Relaxed structures: AgI

The crystal structure of AgI was changed from wurtzite to zinc blende or I-4m2. The composition was held, and the atoms and the lattice relaxed within each structure's symmetry.

AgI (P63mc), relaxed in LDA (GPAW):
{"group": "P6_3mc", "cell": {"a": 4.498, "c": 7.361}, "sites": [["Ag", "2b", "1/3", "2/3", 0.0027], ["I", "2b", "1/3", "2/3", 0.3772]]}

AgI (P63mc), relaxed in PBE+SOC (SIESTA):
{"group": "P6_3mc", "cell": {"a": 4.726, "c": 7.709}, "sites": [["Ag", "2b", "1/3", "2/3", 0.0022], ["I", "2b", "1/3", "2/3", 0.3777]]}

AgI (F-43m), started as zinc blende, relaxed in LDA (GPAW):
{"group": "F-43m", "cell": {"a": 6.366}, "sites": [["Ag", "4a", 0, 0, 0], ["I", "4d", 0.25, 0.25, 0.75]]}

AgI (F-43m), started as zinc blende, relaxed in SCAN (GPAW):
{"group": "F-43m", "cell": {"a": 6.562}, "sites": [["Ag", "4a", 0, 0, 0], ["I", "4d", 0.25, 0.25, 0.75]]}

AgI (F-43m), started as I-4m2, relaxed in PBE+SOC (SIESTA):
{"group": "F-43m", "cell": {"a": 6.68}, "sites": [["Ag", "4d", 0.25, 0.25, 0.75], ["I", "4a", 0, 0, 0]]}
